Crystal record: Fe2PdCo6 (C2/m)

Fe2PdCo6 was modelled from Fe2PdNi6 (C2/m) by replacing Ni by Co.

Structure relaxed by PBEsol in a DFT program. Also run on that structure: the hybrid HSE06. Relaxed separately: the machine-learned potential SevenNet-0 and r2SCAN.

Computing times, on virtual CPUs of a shared AMD EPYC server
Method | k-points | One run
PBEsol | 11×11×5 | 97 s on 2 CPUs
r2SCAN | 11×11×5 | 91 s on 2 CPUs
HSE06 | 10×10×5 | 1.8 min on 16 CPUs
HISS | 10×10×5 | 2.2 min on 16 CPUs
SevenNet-0 | n/a | under 1 s on 1 CPU
One run is the wall time to compute the 9-atom cell from scratch, at fixed geometry with those k-points, plus any analysis of its bands, orbitals and charges, which differs between methods.

HSE06 tends to make a metal's bands too wide and its moments too large, so a GGA is often nearer to measurement. The density of states is a broadened average over interpolated bands, and can be 20% or more from the value at the Fermi level itself. Bulk Fe2PdCo6 was computed with parallel spins. At its relaxed geometry under PBEsol, the lower of two antiparallel starts ends about 35 meV per magnetic atom higher, and no other order was tried.

{"space_group": "C2/m (No. 12)", "abc_angstrom": [7.941, 3.539, 7.536], "angles": [90, 108.67, 90], "sites": [["Fe", "4i", 0.6754, 0, 0.2323], ["Co", "4i", 0.0042, 0, 0.3428], ["Co", "4i", 0.3353, 0, 0.1203], ["Co", "4i", 0.3373, 0, 0.4463], ["Pd", "2a", 0, 0, 0]]}

At 0 K, SevenNet-0 finds no imaginary vibration in a supercell of 36 atoms. In PBEsol it is unstable against its elements.

Property | PBEsol | HSE06 | SevenNet-0 | r2SCAN
Formation energy (eV/atom) | 0.050 | n/a | −0.036 | −0.003
Spin moment per atom (μB) | 1.71 | 2.02 | n/a | 1.90
Volume per atom (Å³) | 11.15 | n/a | 11.51 | 11.60
Bulk modulus (GPa) | n/a | n/a | 186 | n/a
Density of states at E_F (states/eV per atom) | 0.99 | 0.39 | n/a | 0.73

It has no band gap in PBEsol, and the states at the Fermi level are mainly Co d. It has none in HSE06 or HISS either.